Crystal record: Ba2CrSeO6 (Fm-3m)

The starting structure is that of Ba2CuTeO6 (I4/m), with Cu replaced by Cr, and Te replaced by Se.

Method
VASP relaxed the atoms and the lattice in PBE+U, with PBE PAW potentials (O, Cr_pv, Se, Ba_sv_GW), a 520 eV cutoff, Gaussian smearing of 0.05 eV, U = 3.7 eV on Cr d and 6×6×6 k-points along the computed cell's own vectors. r2SCAN was run once at that geometry, with no U, from the same starting spins. Its potential for Cr has the 3p shell in the core. The spins are collinear and spin–orbit coupling is left out, so no moment has an orbital part. An atom's moment is the part within a sphere round it, so the atoms' moments needn't add up to the cell's. In a test, such moments on V to Ni lay typically 0.2 to 0.4 μB from measured ordered moments. In a test, a search of spin orders like the one below ended with antiparallel spins for three in four known antiferromagnets, and with parallel ones for seven in eight ferromagnets.

Computing times, on virtual CPUs of a shared Intel Xeon server
Method | k-points | Work | Runs | Total CPU time
PBE+U (VASP) | 6×6×6 | 1 cell of 10 atoms, relaxed | 8 | 2.1 h
r2SCAN (VASP) | 6×6×6 | 1 cell of 10 atoms, fixed geometry | 1 | 15 min
A total includes any relaxation, mostly from another method's geometry, and further runs for band edges, spin states, other properties or references, whose cells and meshes can differ.

A machine-learned potential finds that the relaxed structure, once disturbed, distorts and gains about 28 meV per atom or more. In a metal, r2SCAN tends to overstate moments. The PBE+U formation energy is against the pure elements, each relaxed by the same method but with no U on Cr. It includes the fitted corrections of Wang et al. (2021) that the Materials Project uses: −0.687 eV for each O and −1.999 eV for each Cr. In a test on known compounds, such values lay typically 0.05 eV per atom from measured enthalpies, and over 0.18 in one case of ten. It doesn't show whether the crystal is stable against other compounds.

Structure
The crystal is cubic, Fm-3m (No. 225), with a = 8.075 Å. These and the sites are of the conventional cell, and the computed one has 10 atoms.

Element | Site | Position | Spin moment in PBE+U (μB) | Spin moment in r2SCAN (μB)
O | 24e | 0, 0, 0.2583 | 0.05 | 0.06
Cr | 4a | 0, 0, 0 | 3.18 | 3.08
Se | 4b | 0, 0, 1/2 | 0.08 | 0.08
Ba | 8c | 1/4, 1/4, 1/4 | 0.00 | 0.00

Results
Net spin moment of the 10-atom cell: PBE+U gives 3.77 μB, r2SCAN gives 3.67 μB
Formation energy: PBE+U gives −2.243 eV/atom
Volume: PBE+U gives 13.16 Å³ per atom

In PBE+U the state given has parallel spins, and no gap or one of under 0.1 eV. Its spins started with sizes of 4 μB on Cr. The crystal was first relaxed from a start with parallel spins, and two other patterns of signs were then tried at that geometry. The first state is the one given. The nearest other had antiparallel spins that cancel, and lay 26 meV per atom of Cr above it. An order that wasn't tried may lie lower. The relaxation kept the symmetry of the atoms and their starting spins. Any distortions of under 0.02 Å were then averaged out. The crystal started in the space group I4/m and ended in Fm-3m.